Relaxed structures: InP

Films of InP with (11-20) faces were cut to different thicknesses. Each has the bulk's composition, and bare surfaces. The in-plane lattice was held at the bulk's, and all atoms relaxed.

The (11-20) surface of InP (P63mc), 4.2 Å film, relaxed in PBE (GPAW):
8
Lattice="6.8881 0 0 0 7.2711 0 0 0 15.1032" pbc="T T F"
P 4.428 1.154 6.286
P 0.984 6.117 6.286
In 6.765 0.917 7.204
In 3.321 6.354 7.204
In 3.321 2.718 7.9
In 6.765 4.553 7.9
P 0.984 2.482 8.818
P 4.428 4.789 8.818

The (11-20) surface of InP (P63mc), 6.3 Å film, relaxed in PBE (GPAW):
12
Lattice="6.8881 0 0 0 7.2711 0 0 0 17.2065" pbc="T T F"
P 4.331 1.378 6.296
P 0.887 5.893 6.296
In 6.73 0.851 6.854
In 3.286 6.42 6.854
P 0.965 2.406 8.603
In 3.605 2.37 8.603
In 0.161 4.901 8.603
P 4.409 4.865 8.603
In 6.73 0.851 10.352
In 3.286 6.42 10.352
P 4.331 1.378 10.911
P 0.887 5.893 10.911
